Lu2OSCl2 (P-4m2)

The starting structure is that of LuOBr (P4/nmm), with Br replaced by Cl and half of the O replaced by S in one ordered arrangement.

Method
We optimised the atoms and lattice with plane-wave PBE+D3(BJ) in VASP, keeping the symmetry. We then ran the hybrid HSE06@PBE (GPAW) and r2SCAN (VASP) on the result. For comparison we relaxed it with the machine-learned potential SevenNet-0+D3(BJ).

Computing times, on virtual CPUs of a shared server
Method | k-points | One run
PBE+D3(BJ) (VASP) | 6×6×4 | not given
r2SCAN (VASP) | 6×6×4 | not given
HSE06@PBE (GPAW) | 4×4×3 | 3.1 min on 4 CPUs
SevenNet-0+D3(BJ) | n/a | under 1 s on 1 CPU
One run is the wall time to compute the 6-atom cell from scratch, at fixed geometry with those k-points, plus any analysis of its bands, orbitals and charges, which differs between methods.

A machine-learned potential finds that this structure, once disturbed, distorts and gains at least 286 meV per atom. The formation energy's elemental references include the S8 molecule.

Structure
The crystal is tetragonal (P-4m2). Its primitive cell in extended XYZ format, in Å:
6
Lattice="4.3412 0 0 0 4.3412 0 0 0 6.3185" pbc="T T T"
O 0 0 3.159
S 2.171 2.171 3.159
Cl 2.171 0 0.643
Cl 0 2.171 5.676
Lu 0 2.171 1.973
Lu 2.171 0 4.346

Lu has 1 Cl at 2.62, 2 O at 2.47 and 2 S at 2.47 Å.

Properties
Band gap (eV): PBE+D3(BJ) gives 3.56, HSE06@PBE gives 4.92, r2SCAN gives 4.07
Formation energy (eV/atom): PBE+D3(BJ) gives −2.329, SevenNet-0+D3(BJ) gives −2.464
Volume per atom (Å³): PBE+D3(BJ) gives 19.85, SevenNet-0+D3(BJ) gives 18.87
Harmonic-mean electron mass (m_e): PBE+D3(BJ) gives 0.605

In PBE+D3(BJ) the gap is indirect; the valence edge is mainly Cl p and S p; the conduction edge is mainly Lu d.

Stability
At 0 K, SevenNet-0+D3(BJ) finds it unstable, with imaginary vibration at the zone centre (down to 84i cm⁻¹).